Relaxed structures: ZrC

In ZrC, a fraction x of the Zr atoms was replaced by Nb. Every composition used one cell of 6 atoms with 3 of these sites, and the atoms and the lattice relaxed.

Zr2NbC3 (Immm), relaxed in PBE (VASP):
{"group": "Immm", "cell": {"a": 3.271, "b": 4.627, "c": 9.825}, "sites": [["C", "2d", 0, 0.5, 0], ["C", "4j", 0, 0.5, 0.339], ["Nb", "2a", 0, 0, 0], ["Zr", "4i", 0, 0, 0.3331]]}

ZrNb2C3 (Immm), relaxed in PBE (VASP):
{"group": "Immm", "cell": {"a": 3.217, "b": 4.558, "c": 9.654}, "sites": [["C", "2d", 0, 0.5, 0], ["C", "4j", 0, 0.5, 0.3286], ["Nb", "4i", 0, 0, 0.3345], ["Zr", "2a", 0, 0, 0]]}

NbC (Immm), relaxed in PBE (VASP):
{"group": "Immm", "cell": {"a": 3.169, "b": 3.171, "c": 4.482}, "sites": [["C", "2c", 0, 0, 0.5], ["Nb", "2a", 0, 0, 0]]}
